Relaxed structures: Ta3B2

Biaxial strain was applied to Ta3B2 in the (110) plane. Positive strain is tensile. The atoms and the rest of the lattice relaxed, so that the only stress is the imposed one.

Ta3B2 (P4/mbm), relaxed in r2SCAN (VASP):
{"group": "P4/mbm", "cell": {"a": 6.188, "c": 3.293}, "sites": [["B", "4g", 0.1083, 0.3917, 0], ["Ta", "2a", 0, 0, 0], ["Ta", "4h", 0.1769, 0.6769, 0.5]]}

Ta3B2 (P4/mbm), relaxed in SG4 (VASP):
{"group": "P4/mbm", "cell": {"a": 6.162, "c": 3.273}, "sites": [["B", "4g", 0.1088, 0.3912, 0], ["Ta", "2a", 0, 0, 0], ["Ta", "4h", 0.177, 0.677, 0.5]]}

Ta3B2 (P4/mbm), -1.5% biaxial strain in the (110) plane, relaxed in r2SCAN (VASP):
{"group": "Cmmm", "cell": {"a": 8.62, "b": 8.839, "c": 3.243}, "sites": [["B", "4g", 0.1083, 0.5, 0], ["B", "4i", 0, 0.1084, 0], ["Ta", "4e", 0.25, 0.25, 0], ["Ta", "4h", 0.177, 0, 0.5], ["Ta", "4j", 0, 0.323, 0.5]]}

Ta3B2 (P4/mbm), -1.5% biaxial strain in the (110) plane, relaxed in PBEsol (VASP):
{"group": "Cmmm", "cell": {"a": 8.579, "b": 8.798, "c": 3.222}, "sites": [["B", "4g", 0.1085, 0.5, 0], ["B", "4i", 0, 0.1085, 0], ["Ta", "4e", 0.25, 0.25, 0], ["Ta", "4h", 0.1774, 0, 0.5], ["Ta", "4j", 0, 0.3227, 0.5]]}

Ta3B2 (P4/mbm), -1.5% biaxial strain in the (110) plane, relaxed in SG4 (VASP):
{"group": "Cmmm", "cell": {"a": 8.583, "b": 8.801, "c": 3.224}, "sites": [["B", "4g", 0.1087, 0.5, 0], ["B", "4i", 0, 0.1088, 0], ["Ta", "4e", 0.25, 0.25, 0], ["Ta", "4h", 0.1772, 0, 0.5], ["Ta", "4j", 0, 0.3229, 0.5]]}

Ta3B2 (P4/mbm), -3% biaxial strain in the (110) plane, relaxed in r2SCAN (VASP):
{"group": "Cmmm", "cell": {"a": 8.489, "b": 8.928, "c": 3.194}, "sites": [["B", "4g", 0.1082, 0.5, 0], ["B", "4i", 0, 0.1085, 0], ["Ta", "4e", 0.25, 0.25, 0], ["Ta", "4h", 0.1772, 0, 0.5], ["Ta", "4j", 0, 0.323, 0.5]]}

Ta3B2 (P4/mbm), -3% biaxial strain in the (110) plane, relaxed in PBEsol (VASP):
{"group": "Cmmm", "cell": {"a": 8.449, "b": 8.889, "c": 3.173}, "sites": [["B", "4g", 0.1083, 0.5, 0], ["B", "4i", 0, 0.1087, 0], ["Ta", "4e", 0.25, 0.25, 0], ["Ta", "4h", 0.1775, 0, 0.5], ["Ta", "4j", 0, 0.3227, 0.5]]}

Ta3B2 (P4/mbm), -3% biaxial strain in the (110) plane, relaxed in SG4 (VASP):
{"group": "Cmmm", "cell": {"a": 8.453, "b": 8.891, "c": 3.175}, "sites": [["B", "4g", 0.1085, 0.5, 0], ["B", "4i", 0, 0.109, 0], ["Ta", "4e", 0.25, 0.25, 0], ["Ta", "4h", 0.1773, 0, 0.5], ["Ta", "4j", 0, 0.323, 0.5]]}

Ta3B2 (P4/mbm), -4.5% biaxial strain in the (110) plane, relaxed in r2SCAN (VASP):
{"group": "Cmmm", "cell": {"a": 8.358, "b": 9.031, "c": 3.145}, "sites": [["B", "4g", 0.1081, 0.5, 0], ["B", "4i", 0, 0.1091, 0], ["Ta", "4e", 0.25, 0.25, 0], ["Ta", "4h", 0.1773, 0, 0.5], ["Ta", "4j", 0, 0.3233, 0.5]]}

Ta3B2 (P4/mbm), -4.5% biaxial strain in the (110) plane, relaxed in PBEsol (VASP):
{"group": "Cmmm", "cell": {"a": 8.318, "b": 8.992, "c": 3.124}, "sites": [["B", "4g", 0.1082, 0.5, 0], ["B", "4i", 0, 0.1093, 0], ["Ta", "4e", 0.25, 0.25, 0], ["Ta", "4h", 0.1776, 0, 0.5], ["Ta", "4j", 0, 0.3229, 0.5]]}

Ta3B2 (P4/mbm), -4.5% biaxial strain in the (110) plane, relaxed in SG4 (VASP):
{"group": "Cmmm", "cell": {"a": 8.322, "b": 8.994, "c": 3.126}, "sites": [["B", "4g", 0.1084, 0.5, 0], ["B", "4i", 0, 0.1096, 0], ["Ta", "4e", 0.25, 0.25, 0], ["Ta", "4h", 0.1774, 0, 0.5], ["Ta", "4j", 0, 0.3232, 0.5]]}

Ta3B2 (P4/mbm), -4.5% biaxial strain in the (110) plane, other dimensions held, relaxed in r2SCAN (VASP):
{"group": "Cmmm", "cell": {"a": 8.358, "b": 8.752, "c": 3.145}, "sites": [["B", "4g", 0.1081, 0.5, 0], ["B", "4i", 0, 0.1083, 0], ["Ta", "4e", 0.25, 0.25, 0], ["Ta", "4h", 0.1777, 0, 0.5], ["Ta", "4j", 0, 0.3224, 0.5]]}

Ta3B2 (P4/mbm), -4.5% biaxial strain in the (110) plane, other dimensions held, relaxed in PBEsol (VASP):
{"group": "Cmmm", "cell": {"a": 8.318, "b": 8.71, "c": 3.124}, "sites": [["B", "4g", 0.1082, 0.5, 0], ["B", "4i", 0, 0.1084, 0], ["Ta", "4e", 0.25, 0.25, 0], ["Ta", "4h", 0.178, 0, 0.5], ["Ta", "4j", 0, 0.3221, 0.5]]}

Ta3B2 (P4/mbm), -4.5% biaxial strain in the (110) plane, other dimensions held, relaxed in SG4 (VASP):
{"group": "Cmmm", "cell": {"a": 8.322, "b": 8.714, "c": 3.126}, "sites": [["B", "4g", 0.1084, 0.5, 0], ["B", "4i", 0, 0.1086, 0], ["Ta", "4e", 0.25, 0.25, 0], ["Ta", "4h", 0.1778, 0, 0.5], ["Ta", "4j", 0, 0.3224, 0.5]]}
